Relaxed structures: CdAlGaSe3Te

Biaxial strain was applied to CdAlGaSe3Te in the (100) plane. Positive strain is tensile. Indices refer to the conventional cell of the ordered crystal (P1). The atoms and the rest of the lattice relaxed, so that the only stress is the imposed one.

CdAlGaSe3Te (P1), relaxed in SOGGA (VASP):
7
Lattice="0.1391 2.6591 5.1233 -5.8505 0.0044 -0.001 2.7419 -6.1976 -0.005" pbc="T T T"
Se 1.3 -4.123 0.746
Te -4.13 -0.756 2.034
Al -0.017 -4.809 2.641
Se -1.41 -2.9 3.082
Ga -0.01 -1.114 3.95
Se -1.521 0.674 4.584
Cd 0.133 2.656 5.119

CdAlGaSe3Te (P1), relaxed in r2SCAN+SOC (our DFT code):
7
Lattice="0.1391 2.7067 5.2299 -5.9788 -0.0029 0.0063 2.7943 -6.2545 -0.0346" pbc="T T T"
Se 1.258 -4.21 0.731
Te -4.262 -0.705 2.111
Al -0.031 -4.844 2.665
Se -1.396 -2.934 3.184
Ga -0.015 -1.111 4.017
Se -1.513 0.711 4.596
Cd -3.045 -3.549 5.2

CdAlGaSe3Te (P1), relaxed in LDA (CP2K):
7
Lattice="0.1352 2.6432 5.092 -5.8134 0.0077 0.0006 2.7281 -6.1931 0.0101" pbc="T T T"
Se 1.297 -4.122 0.762
Te -4.099 -0.755 2.024
Al -0.018 -4.814 2.641
Se -1.402 -2.912 3.07
Ga -0.009 -1.123 3.935
Se -1.516 0.667 4.561
Cd 2.857 -3.548 5.096

CdAlGaSe3Te (P1), -1.5% biaxial strain in the (100) plane, relaxed in r2SCAN (our DFT code):
7
Lattice="0.1481 2.6983 5.3114 -5.8901 -0.0024 -0.0063 2.7535 -6.1586 -0.0663" pbc="T T T"
Cd 0.008 -0.014 0.018
Se 1.256 -4.117 0.708
Te -4.184 -0.698 2.128
Al -0.015 -4.744 2.654
Se -1.388 -2.864 3.207
Ga -0.001 -1.071 4.066
Se -1.507 0.728 4.647

CdAlGaSe3Te (P1), -1.5% biaxial strain in the (100) plane, relaxed in PBEsol (our DFT code):
7
Lattice="0.1502 2.6585 5.2329 -5.7915 0.0004 -0.0127 2.7101 -6.1295 -0.0316" pbc="T T T"
Cd 0.004 -0.016 0.019
Se 1.288 -4.063 0.729
Te -4.083 -0.745 2.069
Al -0.007 -4.737 2.647
Se -1.404 -2.855 3.144
Ga 0.004 -1.084 4.022
Se -1.51 0.698 4.642

CdAlGaSe3Te (P1), -1.5% biaxial strain in the (100) plane, relaxed in SOGGA (VASP):
7
Lattice="0.1478 2.6517 5.2052 -5.7626 0.0043 -0.0128 2.7007 -6.1042 -0.0372" pbc="T T T"
Cd 0.002 -0.019 0.01
Se 1.299 -4.033 0.722
Te -4.057 -0.745 2.052
Al 0.001 -4.712 2.631
Se -1.401 -2.832 3.104
Ga 0.002 -1.074 4.001
Se -1.518 0.69 4.64

CdAlGaSe3Te (P1), -1.5% biaxial strain in the (100) plane, relaxed in r2SCAN+SOC (our DFT code):
7
Lattice="0.1482 2.6978 5.3105 -5.8891 -0.0027 -0.0063 2.7526 -6.1604 -0.0647" pbc="T T T"
Cd 0.008 -0.015 0.018
Se 1.256 -4.119 0.709
Te -4.184 -0.698 2.127
Al -0.015 -4.746 2.655
Se -1.388 -2.866 3.207
Ga -0.001 -1.072 4.066
Se -1.507 0.727 4.648

CdAlGaSe3Te (P1), -1.5% biaxial strain in the (100) plane, relaxed in LDA (CP2K):
7
Lattice="0.1443 2.6347 5.1741 -5.7265 0.0076 -0.0116 2.6873 -6.0998 -0.0208" pbc="T T T"
Cd 0.001 -0.013 0.01
Se 1.295 -4.033 0.739
Te -4.026 -0.745 2.042
Al 0 -4.719 2.632
Se -1.393 -2.845 3.095
Ga 0.004 -1.084 3.985
Se -1.512 0.681 4.614

CdAlGaSe3Te (P1), +1.5% biaxial strain in the (100) plane, relaxed in r2SCAN (our DFT code):
7
Lattice="0.1312 2.7138 5.1518 -6.0696 -0.0025 0.0178 2.8371 -6.3463 -0.0012" pbc="T T T"
Se 1.258 -4.3 0.755
Te -4.342 -0.711 2.097
Al -0.044 -4.939 2.679
Se -1.401 -3.003 3.166
Ga -0.027 -1.151 3.972
Se -1.518 0.695 4.543
Cd -3.108 -3.618 5.15

CdAlGaSe3Te (P1), +1.5% biaxial strain in the (100) plane, relaxed in PBEsol (our DFT code):
7
Lattice="0.1332 2.6723 5.0695 -5.9679 0.0002 0.0112 2.7925 -6.3167 0.0366" pbc="T T T"
Se 1.289 -4.247 0.779
Te -4.236 -0.761 2.036
Al -2.832 1.385 2.636
Se -1.42 -2.994 3.101
Ga -0.022 -1.166 3.926
Se -1.518 0.667 4.535
Cd -3.05 -3.629 5.102

CdAlGaSe3Te (P1), +1.5% biaxial strain in the (100) plane, relaxed in SOGGA (VASP):
7
Lattice="0.1315 2.6634 5.0419 -5.9381 0.0042 0.0102 2.7828 -6.2906 0.0331" pbc="T T T"
Se 1.299 -4.214 0.773
Te -4.207 -0.765 2.018
Al -2.816 1.383 2.624
Se -1.417 -2.973 3.066
Ga -0.022 -1.157 3.904
Se -1.522 0.658 4.529
Cd 2.902 -3.614 5.056

CdAlGaSe3Te (P1), +1.5% biaxial strain in the (100) plane, relaxed in r2SCAN+SOC (our DFT code):
7
Lattice="0.1315 2.7135 5.1509 -6.0685 -0.0029 0.0177 2.8362 -6.3482 0.0003" pbc="T T T"
Se 1.259 -4.302 0.756
Te -4.341 -0.711 2.096
Al -0.044 -4.941 2.68
Se -1.402 -3.005 3.166
Ga -0.027 -1.153 3.972
Se -1.518 0.695 4.543
Cd -3.108 -3.621 5.15

CdAlGaSe3Te (P1), +1.5% biaxial strain in the (100) plane, relaxed in LDA (CP2K):
7
Lattice="0.1278 2.6491 5.0113 -5.9009 0.0076 0.0117 2.769 -6.2862 0.0467" pbc="T T T"
Se 1.297 -4.213 0.788
Te -4.175 -0.765 2.008
Al -2.802 1.375 2.609
Se -1.41 -2.983 3.052
Ga -0.021 -1.164 3.889
Se -1.519 0.652 4.507
Cd 2.884 -3.621 5.036

CdAlGaSe3Te (P1), +3% biaxial strain in the (100) plane, relaxed in r2SCAN (our DFT code):
7
Lattice="0.1248 2.7189 5.0741 -6.1593 -0.0026 0.0276 2.879 -6.4399 0.0361" pbc="T T T"
Se 1.259 -4.392 0.779
Te -4.422 -0.715 2.082
Al -2.934 1.403 2.659
Se -1.406 -3.077 3.151
Ga -0.038 -1.194 3.93
Se -1.523 0.679 4.49
Cd -3.169 -3.693 5.102

CdAlGaSe3Te (P1), +3% biaxial strain in the (100) plane, relaxed in PBEsol (our DFT code):
7
Lattice="0.1268 2.6749 4.9891 -6.0561 0.0001 0.0208 2.8338 -6.4102 0.0777" pbc="T T T"
Se 1.288 -4.34 0.807
Te -4.315 -0.768 2.021
Al -2.885 1.378 2.614
Se -1.425 -3.07 3.087
Ga -0.034 -1.211 3.883
Se -1.52 0.65 4.48
Cd -3.109 -3.706 5.056

CdAlGaSe3Te (P1), +3% biaxial strain in the (100) plane, relaxed in SOGGA (VASP):
7
Lattice="0.125 2.665 4.9613 -6.0259 0.0042 0.0198 2.8239 -6.3836 0.0752" pbc="T T T"
Se 1.298 -4.306 0.802
Te -4.285 -0.772 2.002
Al -2.87 1.376 2.601
Se -1.421 -3.049 3.054
Ga -0.033 -1.203 3.861
Se -1.524 0.641 4.473
Cd -3.095 -3.687 5.022

CdAlGaSe3Te (P1), +3% biaxial strain in the (100) plane, relaxed in r2SCAN+SOC (our DFT code):
7
Lattice="0.1251 2.7183 5.073 -6.1582 -0.003 0.0274 2.8781 -6.4418 0.0382" pbc="T T T"
Se 1.259 -4.394 0.781
Te -4.421 -0.716 2.081
Al -2.933 1.403 2.659
Se -1.406 -3.079 3.152
Ga -0.039 -1.196 3.93
Se -1.523 0.678 4.49
Cd -3.168 -3.696 5.102

CdAlGaSe3Te (P1), +3% biaxial strain in the (100) plane, relaxed in LDA (CP2K):
7
Lattice="0.1214 2.6525 4.9311 -5.9881 0.0076 0.0213 2.8099 -6.3792 0.0867" pbc="T T T"
Se 1.297 -4.304 0.816
Te -4.252 -0.773 1.992
Al -2.855 1.369 2.586
Se -1.415 -3.057 3.036
Ga -0.032 -1.208 3.845
Se -1.521 0.636 4.453
Cd -3.075 -3.688 5.001

CdAlGaSe3Te (P1), +3% biaxial strain in the (100) plane, other dimensions held, relaxed in r2SCAN (our DFT code):
7
Lattice="0.1432 2.7876 5.231 -6.1593 -0.0026 0.0065 2.8791 -6.4403 -0.0374" pbc="T T T"
Se 1.249 -4.393 0.722
Te -4.421 -0.664 2.125
Al -0.041 -4.989 2.682
Se -1.383 -3.032 3.212
Ga -0.022 -1.147 4.011
Se -1.505 0.736 4.561
Cd 3.008 -3.642 5.177

CdAlGaSe3Te (P1), +3% biaxial strain in the (100) plane, other dimensions held, relaxed in PBEsol (our DFT code):
7
Lattice="0.1449 2.7464 5.1495 -6.0561 0.0002 0.0001 2.8338 -6.4101 0.0001" pbc="T T T"
Se 1.279 -4.341 0.745
Te -4.316 -0.714 2.065
Al -2.871 1.428 2.676
Se -1.401 -3.022 3.149
Ga -0.018 -1.161 3.966
Se -1.501 0.71 4.554
Cd 2.963 -3.655 5.135

CdAlGaSe3Te (P1), +3% biaxial strain in the (100) plane, other dimensions held, relaxed in SOGGA (VASP):
7
Lattice="0.1433 2.7388 5.1232 -6.0259 0.0043 -0.0011 2.8239 -6.3836 -0.0052" pbc="T T T"
Se 1.289 -4.307 0.738
Te -4.286 -0.717 2.047
Al -2.855 1.427 2.664
Se -1.397 -2.999 3.115
Ga -0.017 -1.152 3.944
Se -1.505 0.702 4.547
Cd 2.947 -3.637 5.1

CdAlGaSe3Te (P1), +3% biaxial strain in the (100) plane, other dimensions held, relaxed in r2SCAN+SOC (our DFT code):
7
Lattice="0.1434 2.7871 5.2303 -6.1582 -0.003 0.0064 2.8782 -6.4422 -0.0357" pbc="T T T"
Se 1.249 -4.395 0.723
Te -4.421 -0.665 2.124
Al -0.04 -4.991 2.683
Se -1.383 -3.034 3.214
Ga -0.022 -1.148 4.012
Se -1.505 0.736 4.562
Cd 3.007 -3.645 5.177

CdAlGaSe3Te (P1), +3% biaxial strain in the (100) plane, other dimensions held, relaxed in LDA (CP2K):
7
Lattice="0.1395 2.7227 5.0919 -5.9881 0.0078 0.0005 2.8099 -6.379 0.0107" pbc="T T T"
Se 1.288 -4.304 0.755
Te -4.252 -0.723 2.037
Al -2.841 1.417 2.649
Se -1.393 -3.009 3.099
Ga -0.016 -1.159 3.929
Se -1.504 0.694 4.529
Cd 2.93 -3.644 5.082
